Computed properties of ZnTiCo6C2 (P4/mmm)

ZnTiCo6C2 was built from MgTiCo6C2 (P4/mmm; itself made from ScCo3C by substitution) by replacing Mg by Zn.

GPAW relaxed the cell in PBEsol, with GPAW's PBE PAW data sets, plane waves to 650 eV, Gaussian smearing of 0.1 eV. A copy was also relaxed with the machine-learned potential MACE-MPA-0 and r2SCAN (our DFT code).

Computing times, on virtual CPUs of a shared Intel Xeon (Granite Rapids) server
Method | k-points | One run
PBEsol (GPAW) | 9×9×5 | 70 s on 6 CPUs
r2SCAN (our DFT code) | 9×9×5 | not given
MACE-MPA-0 | n/a | under 1 s on 1 CPU
One run is the wall time to compute the 10-atom cell from scratch, at fixed geometry with those k-points, plus any analysis of its bands, orbitals and charges, which differs between methods.

The density of states is a broadened average over interpolated bands, and can be 20% or more from the value at the Fermi level itself. The orbitals' densities at the program's own Fermi level add up to more than the PBEsol density of states. Two such values in three are over 10% too low, and some by half. The properties listed below are for a state with no moment on Co. The formation energy's elemental references include diamond-cubic C.

{"space_group": "P4/mmm (No. 123)", "abc_angstrom": [3.703, 3.703, 7.411], "angles": [90, 90, 90], "sites": [["C", "2h", 0.5, 0.5, 0.2525], ["Zn", "1b", 0, 0, 0.5], ["Ti", "1a", 0, 0, 0], ["Co", "1c", 0.5, 0.5, 0], ["Co", "4i", 0, 0.5, 0.2426], ["Co", "1d", 0.5, 0.5, 0.5]]}

Property | Method and value
Formation energy (eV/atom) | PBEsol gives −0.184, MACE-MPA-0 gives −0.143, r2SCAN gives −0.023
Volume per atom (Å³) | PBEsol gives 10.16, MACE-MPA-0 gives 10.40, r2SCAN gives 10.17
Bulk modulus (GPa) | MACE-MPA-0 gives 212
Density of states at E_F (states/eV per atom) | PBEsol gives 0.41, r2SCAN gives 0.37
Shear modulus (GPa) | MACE-MPA-0 gives 91

It has no band gap in PBEsol, and the states at the Fermi level are mainly Co d.

At 0 K, MACE-MPA-0 finds no imaginary vibration in a supercell of 40 atoms.